Computed properties of SiNbTa2O8 (P-4m2)

This crystal was derived from HfZrTi2O8 (P-4m2; itself made from HfO2 by substitution) by replacing Ti by Ta, then replacing Hf by Si, then replacing Zr by Nb.

Method
PBE: plane-wave DFT (VASP), gave the structure
PET-OMat-S: machine-learned potential, relaxed for itself

Computing times, on virtual CPUs of a shared server
Method | k-points | One run
PBE (VASP) | 9×9×3 | 3.3 min on 1 CPU
PET-OMat-S | n/a | under 1 s on 1 CPU
One run is the wall time to compute the 12-atom cell from scratch, at fixed geometry with those k-points, plus any analysis of its bands, orbitals and charges, which differs between methods.

A machine-learned potential finds that this structure, once disturbed, distorts and gains at least 198 meV per atom. The density of states is a broadened average over interpolated bands, and can be 20% or more from the value at the Fermi level itself. The orbitals' densities at the program's own Fermi level add up to more than the PBE density of states. Two such values in three are over 10% too low, and some by half.

Properties
Property | Method and value
Formation energy (eV/atom) | PBE gives −2.198
Volume per atom (Å³) | PBE gives 10.63, PET-OMat-S gives 10.68
Density of states within 0.4 eV of E_F (states/eV per atom) | PBE gives 0.64

It has no band gap in PBE, and the states at the Fermi level are mainly Ta d and Nb d.

Stability
At 0 K, PET-OMat-S finds it unstable, with imaginary vibration at the zone centre (down to 199i cm⁻¹).

Structure
The crystal is tetragonal (P-4m2). Its primitive cell in fractional coordinates:
a, b, c = 3.5, 3.5, 10.414 Å; α, β, γ = 90°, 90°, 90°
O 0 0.5 0.3413
O 0.5 0 0.4059
O 0.5 0 0.1595
O 0 0.5 0.0884
O 0 0.5 0.8405
O 0.5 0 0.9116
O 0.5 0 0.6587
O 0 0.5 0.5941
Ta 0.5 0.5 0.2405
Ta 0.5 0.5 0.7595
Nb 0 0 0.5
Si 0 0 0